Relaxed structures: Rb2Zn3S4

One point defect at a time was put into Rb2Zn3S4: S vacancy; Zn vacancy (site 1 of 2); Rb vacancy. The perfect cell has 36 atoms. Its lattice was held, and the atoms relaxed.

Rb2Zn3S4 (Ibam), relaxed in r2SCAN:
{"group": "Ibam", "cell": {"a": 5.745, "b": 11.111, "c": 13.545}, "sites": [["Rb", "8j", 0.2336, 0.3789, 0], ["S", "16k", 0.2219, 0.1326, 0.1517], ["Zn", "4a", 0, 0, 0.25], ["Zn", "8g", 0, 0.2753, 0.25]]}

Rb2Zn3S4 (Ibam), relaxed in r2SCAN+D3(BJ)-ATM:
{"group": "Ibam", "cell": {"a": 5.709, "b": 11.038, "c": 13.442}, "sites": [["Rb", "8j", 0.233, 0.3791, 0], ["S", "16k", 0.2227, 0.1322, 0.1506], ["Zn", "4a", 0, 0, 0.25], ["Zn", "8g", 0, 0.2753, 0.25]]}

A neutral S vacancy in Rb2Zn3S4 (Ibam), 36-atom cell, relaxed in r2SCAN:
35
Lattice="2.8724 5.5556 -6.7726 2.8724 5.5556 6.7726 11.4896 0 0" pbc="T T T"
S 3.904 3.904 -4.707
S 9.991 3.983 -4.673
S 7.354 7.025 -4.7
S 13.178 7.089 -4.687
Zn 5.606 2.999 -3.425
Zn 8.645 5.504 -3.414
Zn 11.528 8.066 -3.404
Zn 5.8 8.175 -3.358
Zn 11.562 2.931 -3.279
Zn 14.325 5.508 -3.336
S 7.263 4.056 -2.14
S 9.917 7.013 -2.099
S 4.191 7.054 -2.064
S 13.037 4.142 -1.939
Rb 4.392 4.133 -0.085
Rb 7.17 6.884 -0.103
Rb 7.25 1.338 -0.013
Rb 10.15 4.217 -0.012
Rb 12.779 6.911 -0.028
Rb 9.964 9.766 0.017
Rb 15.707 9.826 -0.04
Rb 1.543 1.381 0.114
S 7.351 4.07 2
S 9.868 7.026 2.049
S 13.244 4.268 2.146
Zn 5.365 7.78 3.342
Zn 5.783 3.059 3.369
Zn 11.577 3.154 3.385
Zn 8.576 5.551 3.366
Zn 3.189 5.878 3.411
Zn 11.48 8.01 3.406
S 7.196 6.972 4.644
S 9.897 4.108 4.698
S 4.249 4.171 4.709
S 13.039 7.026 4.812

A neutral S vacancy in Rb2Zn3S4 (Ibam), 36-atom cell, relaxed in PBEsol:
35
Lattice="2.8485 5.5144 -6.6732 2.8485 5.5144 6.6732 11.3939 0 0" pbc="T T T"
S 7.293 6.972 -4.652
S 3.86 3.864 -4.65
S 9.906 3.956 -4.625
S 13.075 7.037 -4.633
Zn 5.558 2.966 -3.376
Zn 8.572 5.462 -3.366
Zn 11.431 8.015 -3.357
Zn 14.206 5.466 -3.282
Zn 5.757 8.119 -3.306
Zn 11.455 2.911 -3.228
S 7.198 4.027 -2.092
S 9.836 6.958 -2.052
S 4.159 6.997 -2.017
S 12.927 4.108 -1.887
Rb 4.35 4.095 -0.089
Rb 7.115 6.838 -0.105
Rb 7.185 1.335 -0.016
Rb 10.062 4.179 -0.014
Rb 12.679 6.863 -0.031
Rb 9.887 9.687 0.013
Rb 15.583 9.747 -0.045
Rb 1.528 1.378 0.114
S 7.292 4.041 1.947
S 9.787 6.971 1.998
S 13.142 4.248 2.102
Zn 5.736 3.034 3.318
Zn 11.487 3.128 3.336
Zn 8.505 5.509 3.315
Zn 5.314 7.724 3.293
Zn 3.163 5.84 3.36
Zn 11.384 7.954 3.357
S 9.818 4.081 4.648
S 7.128 6.914 4.593
S 4.218 4.148 4.659
S 12.925 6.97 4.766

A neutral S vacancy in Rb2Zn3S4 (Ibam), 36-atom cell, relaxed in r2SCAN+D3(BJ)-ATM:
35
Lattice="2.8544 5.519 -6.7209 2.8544 5.519 6.7209 11.4178 0 0" pbc="T T T"
S 3.884 3.879 -4.688
S 9.931 3.967 -4.655
S 7.302 6.973 -4.677
S 13.093 7.039 -4.666
Zn 5.57 2.98 -3.396
Zn 8.59 5.468 -3.386
Zn 11.455 8.011 -3.377
Zn 11.482 2.924 -3.253
Zn 14.238 5.469 -3.312
Zn 5.763 8.122 -3.331
S 7.215 4.031 -2.108
S 9.859 6.962 -2.067
S 4.168 7.001 -2.035
S 12.955 4.113 -1.915
Rb 4.371 4.117 -0.075
Rb 7.116 6.833 -0.099
Rb 7.208 1.324 -0.011
Rb 10.091 4.193 -0.009
Rb 12.702 6.865 -0.026
Rb 9.895 9.704 0.022
Rb 15.602 9.758 -0.035
Rb 1.538 1.367 0.111
S 7.299 4.048 1.972
S 9.811 6.975 2.019
S 13.16 4.248 2.114
Zn 5.746 3.038 3.347
Zn 8.522 5.515 3.342
Zn 5.327 7.712 3.301
Zn 11.506 3.137 3.357
Zn 3.183 5.846 3.371
Zn 11.408 7.953 3.38
S 7.144 6.923 4.621
S 4.224 4.149 4.686
S 9.84 4.086 4.677
S 12.959 6.973 4.782

A neutral Zn vacancy (site 1 of 2) in Rb2Zn3S4 (Ibam), 36-atom cell, spin-polarized, relaxed in r2SCAN:
{"group": "C2", "cell": {"a": 12.508, "b": 13.545, "c": 11.49, "beta": 117.34}, "sites": [["Rb", "4c", 0.1198, 0.4952, 0.1903], ["Rb", "4c", 0.1204, 0.0026, 0.9282], ["Rb", "4c", 0.1205, 0.9996, 0.4289], ["Rb", "4c", 0.1218, 0.5028, 0.6937], ["S", "4c", 0.1234, 0.1585, 0.1813], ["S", "4c", 0.1242, 0.3414, 0.9424], ["S", "4c", 0.1308, 0.8485, 0.1765], ["S", "4c", 0.1311, 0.6525, 0.4538], ["S", "4c", 0.1334, 0.3502, 0.4587], ["S", "4c", 0.134, 0.1502, 0.6749], ["S", "4c", 0.1354, 0.6523, 0.9548], ["S", "4c", 0.1354, 0.8464, 0.6816], ["Zn", "2a", 0, 0.7482, 0], ["Zn", "2b", 0, 0.2502, 0.5], ["Zn", "2b", 0, 0.7515, 0.5], ["Zn", "4c", 0.2241, 0.7504, 0.3619], ["Zn", "4c", 0.225, 0.2513, 0.3656], ["Zn", "4c", 0.2252, 0.2487, 0.8593], ["Zn", "4c", 0.2451, 0.7496, 0.8727]]}

A neutral Zn vacancy (site 1 of 2) in Rb2Zn3S4 (Ibam), 36-atom cell, spin-polarized, relaxed in PBEsol:
{"group": "C2", "cell": {"a": 12.413, "b": 13.346, "c": 11.394, "beta": 117.32}, "sites": [["Rb", "4c", 0.1201, 0.4937, 0.1892], ["Rb", "4c", 0.1204, 0.0046, 0.9293], ["Rb", "4c", 0.1216, 0.9997, 0.4295], ["Rb", "4c", 0.1226, 0.502, 0.6945], ["S", "4c", 0.1281, 0.1543, 0.1808], ["S", "4c", 0.1295, 0.3467, 0.9473], ["S", "4c", 0.1299, 0.85, 0.1773], ["S", "4c", 0.1303, 0.6501, 0.4527], ["S", "4c", 0.1334, 0.3501, 0.4576], ["S", "4c", 0.1339, 0.8479, 0.6798], ["S", "4c", 0.134, 0.1495, 0.6763], ["S", "4c", 0.134, 0.6516, 0.9546], ["Zn", "2a", 0, 0.7489, 0], ["Zn", "2b", 0, 0.2497, 0.5], ["Zn", "2b", 0, 0.7508, 0.5], ["Zn", "4c", 0.2244, 0.7498, 0.3621], ["Zn", "4c", 0.2259, 0.2494, 0.365], ["Zn", "4c", 0.2259, 0.2506, 0.8607], ["Zn", "4c", 0.2426, 0.7502, 0.8715]]}

A neutral Zn vacancy (site 1 of 2) in Rb2Zn3S4 (Ibam), 36-atom cell, spin-polarized, relaxed in r2SCAN+D3(BJ)-ATM:
{"group": "C2", "cell": {"a": 12.427, "b": 13.442, "c": 11.418, "beta": 117.35}, "sites": [["Rb", "4c", 0.1197, 0.9993, 0.4278], ["Rb", "4c", 0.1197, 0.4962, 0.1908], ["Rb", "4c", 0.1213, 0.001, 0.9282], ["Rb", "4c", 0.122, 0.5035, 0.6941], ["S", "4c", 0.1189, 0.1591, 0.1798], ["S", "4c", 0.1198, 0.3405, 0.9396], ["S", "4c", 0.131, 0.8496, 0.1764], ["S", "4c", 0.1314, 0.6517, 0.4539], ["S", "4c", 0.1329, 0.3518, 0.4584], ["S", "4c", 0.1336, 0.1488, 0.6746], ["S", "4c", 0.1354, 0.6515, 0.9539], ["S", "4c", 0.1357, 0.847, 0.6827], ["Zn", "2a", 0, 0.7483, 0], ["Zn", "2b", 0, 0.2503, 0.5], ["Zn", "2b", 0, 0.7516, 0.5], ["Zn", "4c", 0.224, 0.2515, 0.3652], ["Zn", "4c", 0.2243, 0.2485, 0.8589], ["Zn", "4c", 0.2243, 0.7506, 0.362], ["Zn", "4c", 0.2475, 0.7494, 0.8739]]}

A neutral Rb vacancy in Rb2Zn3S4 (Ibam), 36-atom cell, relaxed in r2SCAN (doubtful: the result may have an error that comes from the set-up or the analysis):
35
Lattice="2.8724 5.5556 -6.7726 2.8724 5.5556 6.7726 11.4896 0 0" pbc="T T T"
S 4.172 4.071 -4.673
S 9.84 4.092 -4.692
S 7.332 7.009 -4.719
S 13.11 7.069 -4.681
Zn 11.507 3.098 -3.449
Zn 8.58 5.555 -3.354
Zn 14.356 5.551 -3.406
Zn 5.741 8.053 -3.392
Zn 11.478 8.053 -3.387
Zn 5.751 3.057 -3.344
S 13.083 4.091 -2.065
S 4.149 7.021 -2.08
S 9.875 7.038 -2.06
S 7.343 4.066 -2.009
Rb 7.553 1.125 0
Rb 1.376 1.236 0
Rb 4.407 4.149 0
Rb 10.171 4.264 0
Rb 6.925 7.022 0
Rb 12.99 7.031 0
Rb 9.947 9.77 0
S 7.343 4.066 2.009
S 13.083 4.091 2.065
S 4.149 7.021 2.08
S 9.875 7.038 2.06
Zn 5.751 3.057 3.344
Zn 11.507 3.098 3.449
Zn 8.58 5.555 3.354
Zn 14.356 5.551 3.406
Zn 5.741 8.053 3.392
Zn 11.478 8.053 3.387
S 4.172 4.071 4.673
S 9.84 4.092 4.692
S 7.332 7.009 4.719
S 13.11 7.069 4.681

A neutral Rb vacancy in Rb2Zn3S4 (Ibam), 36-atom cell, relaxed in PBEsol (doubtful: the result may have an error that comes from the set-up or the analysis):
35
Lattice="2.8485 5.5144 -6.6732 2.8485 5.5144 6.6732 11.3939 0 0" pbc="T T T"
S 7.269 6.954 -4.67
S 4.139 4.041 -4.626
S 9.758 4.065 -4.648
S 13.001 7.017 -4.631
Zn 11.41 3.068 -3.4
Zn 2.846 5.51 -3.356
Zn 5.704 3.026 -3.294
Zn 8.507 5.513 -3.305
Zn 5.692 8 -3.342
Zn 11.382 8.003 -3.337
S 7.281 4.038 -1.956
S 12.972 4.064 -2.017
S 4.115 6.965 -2.028
S 9.794 6.981 -2.011
Rb 7.494 1.122 0
Rb 1.363 1.234 0
Rb 4.366 4.109 0
Rb 10.085 4.229 0
Rb 6.867 6.974 0
Rb 12.888 6.984 0
Rb 9.866 9.689 0
S 7.281 4.038 1.956
S 12.972 4.064 2.017
S 4.115 6.965 2.028
S 9.794 6.981 2.011
Zn 5.704 3.026 3.294
Zn 8.507 5.513 3.305
Zn 5.692 8 3.342
Zn 11.382 8.003 3.337
Zn 11.41 3.068 3.4
Zn 2.846 5.51 3.356
S 4.139 4.041 4.626
S 9.758 4.065 4.648
S 13.001 7.017 4.631
S 7.269 6.954 4.67

A neutral Rb vacancy in Rb2Zn3S4 (Ibam), 36-atom cell, relaxed in r2SCAN+D3(BJ)-ATM (doubtful: the result may have an error that comes from the set-up or the analysis):
35
Lattice="2.8544 5.519 -6.7209 2.8544 5.519 6.7209 11.4178 0 0" pbc="T T T"
S 4.148 4.048 -4.656
S 9.784 4.068 -4.675
S 7.282 6.96 -4.699
S 13.024 7.016 -4.663
Zn 11.437 3.077 -3.427
Zn 14.265 5.515 -3.382
Zn 5.704 8.001 -3.365
Zn 11.409 8 -3.363
Zn 5.714 3.037 -3.321
Zn 8.528 5.518 -3.332
S 7.292 4.046 -1.98
S 12.995 4.069 -2.034
S 4.127 6.97 -2.046
S 9.82 6.985 -2.031
Rb 7.489 1.132 0
Rb 1.387 1.236 0
Rb 4.381 4.137 0
Rb 10.114 4.231 0
Rb 6.893 6.959 0
Rb 12.886 6.967 0
Rb 9.877 9.707 0
S 7.292 4.046 1.98
S 12.995 4.069 2.034
S 4.127 6.97 2.046
S 9.82 6.985 2.031
Zn 5.714 3.037 3.321
Zn 8.528 5.518 3.332
Zn 11.437 3.077 3.427
Zn 14.265 5.515 3.382
Zn 5.704 8.001 3.365
Zn 11.409 8 3.363
S 4.148 4.048 4.656
S 9.784 4.068 4.675
S 7.282 6.96 4.699
S 13.024 7.016 4.663
